Relaxed structures: Hf2Zr2CN3

One point defect at a time was put into Hf2Zr2CN3: C vacancy; Hf-on-Zr antisite. The perfect cell has 32 atoms. Its lattice was held, and the atoms relaxed.

A neutral C vacancy in Hf2Zr2CN3 (R-3m), 32-atom cell, relaxed in PBE (VASP):
{"group": "R-3m", "cell": {"a": 6.501, "c": 31.877}, "sites": [["C", "9e", 0, 0.5, 0], ["Hf", "6c", 0, 0, 0.1251], ["Hf", "18h", 0.0004, 0.5002, 0.125], ["N", "3b", 0, 0, 0.5], ["N", "6c", 0, 0, 0.2476], ["N", "9d", 0, 0.5, 0.5], ["N", "18h", 0.0002, 0.5001, 0.2464], ["Zr", "6c", 0, 0, 0.3742], ["Zr", "18h", 0.0094, 0.5047, 0.3765]]}

A neutral Hf-on-Zr antisite in Hf2Zr2CN3 (R-3m), 32-atom cell, relaxed in PBE (VASP):
{"group": "R3m", "cell": {"a": 6.501, "c": 31.877}, "sites": [["C", "3a", 0, 0, 0.5], ["C", "9b", 0.002, 0.501, 0.5004], ["Hf", "3a", 0, 0, 0.3742], ["Hf", "3a", 0, 0, 0.6257], ["Hf", "3a", 0, 0, 0.8746], ["Hf", "9b", 0.0002, 0.5001, 0.3742], ["Hf", "9b", 0.1668, 0.3335, 0.9591], ["N", "3a", 0, 0, 0], ["N", "3a", 0, 0, 0.2534], ["N", "3a", 0, 0, 0.7466], ["N", "9b", 0.0002, 0.5001, 0.7467], ["N", "9b", 0.1669, 0.3337, 0.3333], ["N", "9b", 0.1688, 0.3375, 0.5862], ["Zr", "3a", 0, 0, 0.1254], ["Zr", "9b", 0.0002, 0.5001, 0.1254], ["Zr", "9b", 0.1667, 0.3334, 0.208]]}
